Relaxed structures: ThGa2

In strained ThGa2, one Ga atom in 20 was replaced by Ge or In. All runs used one cell of 30 atoms, in which the atoms and the lattice normal to the strained plane relaxed.

ThGa2 (I41/amd), under +1.6% of biaxial strain in the (001) plane, relaxed in PBEsol:
{"group": "I4_1/amd", "origin": 2, "cell": {"a": 4.278, "c": 14.429}, "sites": [["Ga", "8e", 0, 0.25, 0.7911], ["Th", "4b", 0, 0.25, 0.375]]}

ThGa2 (I41/amd), under +1.6% of biaxial strain in the (001) plane, relaxed in r2SCAN:
{"group": "I4_1/amd", "origin": 2, "cell": {"a": 4.278, "c": 14.587}, "sites": [["Ga", "8e", 0, 0.25, 0.7915], ["Th", "4b", 0, 0.25, 0.375]]}

Ge substituting for Ga in ThGa2 (I41/amd), under +1.6% of biaxial strain in the (001) plane, 1 in 20, relaxed in PBEsol:
30
Lattice="-4.2784 -8.5567 0 8.5567 -4.2784 0 -2.1392 6.4176 7.2128" pbc="T T T"
Th 2.143 -10.696 0.002
Th 2.139 -6.418 0.002
Th 2.135 -2.139 0.002
Ga 4.29 -8.557 1.217
Ga 0 -8.546 1.21
Ga -0.011 -4.278 1.217
Ga 4.278 -4.289 1.21
Ga 0 0 1.208
Ga -4.276 -6.422 2.392
Ga -0.002 -6.416 2.401
Ga 4.281 -6.419 2.401
Ga -0.002 -2.135 2.392
Ga 4.278 -2.139 2.373
Th 2.133 -8.564 3.608
Th -2.139 -4.278 3.606
Th 2.145 -4.271 3.608
Th -2.146 0.007 3.611
Th 2.146 -0.007 3.611
Ga 0.004 -6.402 4.819
Ga -4.283 -2.155 4.819
Ga -0.017 -2.138 4.81
Ge 4.278 -2.139 4.822
Ga 0.017 2.138 4.81
Ga 2.139 -6.418 6
Ga -2.146 -2.146 6.002
Ga 2.101 -2.136 6.013
Ga -2.101 2.136 6.013
Ga 2.146 2.146 6.002
Th -4.28 0.009 7.202
Th 4.28 -0.009 7.202

Ge substituting for Ga in ThGa2 (I41/amd), under +1.6% of biaxial strain in the (001) plane, 1 in 20, relaxed in r2SCAN:
30
Lattice="-4.2784 -8.5567 0 8.5567 -4.2784 0 -2.1392 6.4176 7.2937" pbc="T T T"
Th 2.143 -10.696 0.003
Th 2.139 -6.418 0.003
Th 2.135 -2.139 0.003
Ga 4.288 -8.556 1.227
Ga 0 -8.546 1.219
Ga -0.01 -4.279 1.227
Ga 4.279 -4.29 1.219
Ga 0 0 1.217
Ga -4.277 -6.421 2.424
Ga -0.002 -6.417 2.433
Ga 4.281 -6.418 2.433
Ga -0.002 -2.135 2.424
Ga 4.278 -2.139 2.402
Th 2.134 -8.563 3.647
Th -2.139 -4.278 3.645
Th 2.144 -4.272 3.647
Th -2.145 0.006 3.649
Th 2.145 -0.006 3.649
Ga 0.005 -6.403 4.868
Ga -4.283 -2.154 4.868
Ga -0.016 -2.138 4.858
Ge 4.278 -2.139 4.868
Ga 0.016 2.138 4.858
Ga 2.139 -6.418 6.073
Ga -2.146 -2.146 6.074
Ga 2.102 -2.136 6.087
Ga -2.102 2.136 6.087
Ga 2.146 2.146 6.074
Th -4.279 0.007 7.286
Th 4.279 -0.007 7.286

In substituting for Ga in ThGa2 (I41/amd), under +1.6% of biaxial strain in the (001) plane, 1 in 20, relaxed in PBEsol:
30
Lattice="-4.2784 -8.5567 0 8.5567 -4.2784 0 -2.1392 6.4176 7.2665" pbc="T T T"
Th -2.141 -6.437 0.042
Th 2.139 -6.418 0.008
Th 6.419 -6.398 0.042
Ga 4.296 -8.553 1.236
Ga 0.015 -8.54 1.206
Ga -0.017 -4.282 1.236
Ga 4.263 -4.295 1.206
Ga 0 0 1.208
Ga 4.278 -2.139 2.318
Ga -4.304 -6.418 2.413
Ga 0.003 -6.422 2.428
Ga 4.275 -6.413 2.428
Ga 0.025 -2.138 2.413
Th 2.17 -8.537 3.625
Th -2.139 -4.278 3.638
Th 2.109 -4.299 3.625
Th -2.114 -0.019 3.611
Th 2.114 0.019 3.611
Ga -0.022 -2.136 4.838
Ga 0.022 2.136 4.838
Ga 0.001 -6.44 4.854
Ga -4.28 -2.117 4.854
In 4.278 -2.139 4.851
Ga 2.139 -6.418 6.048
Ga -2.146 -2.132 6.046
Ga 2.146 2.132 6.046
Ga 2.054 -2.135 6.093
Ga -2.054 2.135 6.093
Th -0.005 -4.285 7.253
Th 0.005 4.285 7.253

In substituting for Ga in ThGa2 (I41/amd), under +1.6% of biaxial strain in the (001) plane, 1 in 20, relaxed in r2SCAN:
30
Lattice="-4.2784 -8.5567 0 8.5567 -4.2784 0 -2.1392 6.4176 7.3479" pbc="T T T"
Th -2.141 -6.435 0.043
Th 2.139 -6.418 0.008
Th 6.42 -6.4 0.043
Ga 4.291 -8.554 1.246
Ga 0.015 -8.542 1.213
Ga -0.012 -4.282 1.246
Ga 4.263 -4.293 1.213
Ga 0 0 1.217
Ga -4.301 -6.418 2.446
Ga 0.022 -2.139 2.446
Ga 4.278 -2.139 2.35
Ga 0.002 -6.423 2.458
Ga 4.277 -6.412 2.458
Th -2.113 -0.02 3.65
Th 2.113 0.02 3.65
Th 2.17 -8.536 3.665
Th -2.139 -4.278 3.678
Th 2.108 -4.299 3.665
Ga 0.001 -6.438 4.904
Ga -4.28 -2.118 4.904
Ga -0.02 -2.137 4.89
In 4.278 -2.139 4.902
Ga 0.02 2.137 4.89
Ga 2.139 -6.418 6.12
Ga -2.146 -2.13 6.117
Ga 2.146 2.13 6.117
Ga 2.054 -2.136 6.168
Ga -2.054 2.136 6.168
Th -0.006 -4.285 7.335
Th 0.006 4.285 7.335
